Relaxed structures: Li

One point defect at a time was put into strained Li: Li vacancy; Li interstitial. The perfect cell has 36 atoms. Its lattice was held, and the atoms relaxed.

Li (R-3m), under +2% of biaxial strain in the (111) plane, relaxed in PBEsol (GPAW):
{"group": "R-3m", "cell": {"a": 3.117, "c": 7.457}, "sites": [["Li", "3a", 0, 0, 0]]}

A neutral Li vacancy in Li (R-3m), under +2% of biaxial strain in the (111) plane, 36-atom cell, relaxed in PBEsol (GPAW):
{"group": "R-3", "cell": {"a": 10.797, "c": 22.372}, "sites": [["Li", "6c", 0, 0, 0.3315], ["Li", "9e", 0, 0.5, 0], ["Li", "18f", 0.0006, 0.5016, 0.6661], ["Li", "18f", 0.0015, 0.3399, 0.887], ["Li", "18f", 0.0021, 0.1643, 0.1082], ["Li", "18f", 0.0031, 0.1694, 0.7794], ["Li", "18f", 0.0053, 0.8361, 0.5565]]}

A neutral Li interstitial in Li (R-3m), under +2% of biaxial strain in the (111) plane, 36-atom cell, relaxed in PBEsol (GPAW):
37
Lattice="-3.1169 -5.3986 -7.4575 -6.2338 0 7.4575 -3.1169 5.3986 -7.4575" pbc="T T T"
Li -6.373 1.67 -10.04
Li -4.574 -0.805 -9.794
Li -8.07 -0.882 -9.606
Li -5.015 2.619 -7.681
Li -3.272 -5.145 -7.584
Li -7.929 2.575 -7.485
Li -4.621 -2.556 -7.403
Li -9.575 -0.017 -7.35
Li -6.292 -0.024 -7.417
Li -7.562 -2.759 -7.344
Li -4.536 0.929 -5.139
Li -4.777 -4.482 -5.025
Li -9.407 -1.794 -4.999
Li -3.094 -1.785 -4.971
Li -11.012 0.882 -4.959
Li -7.839 0.89 -4.985
Li -6.266 3.589 -5.026
Li -6.205 -1.743 -4.89
Li -3.391 3.811 -4.207
Li -5.94 1.657 -2.813
Li -6.321 -3.599 -2.486
Li -9.349 -3.484 -2.525
Li -4.592 -0.985 -2.467
Li -1.551 -0.923 -2.525
Li -7.723 -0.83 -2.475
Li -9.334 1.848 -2.473
Li -7.895 4.514 -2.488
Li -3.004 1.719 -2.35
Li -7.102 2.413 -0.562
Li -7.83 -2.64 -0.013
Li -6.097 -0.13 0.005
Li -3.115 -0.071 0.014
Li -9.207 0.123 -0.012
Li -8.938 3.245 0.906
Li -6.256 -1.833 2.462
Li -7.74 0.943 2.473
Li -4.706 0.888 2.5
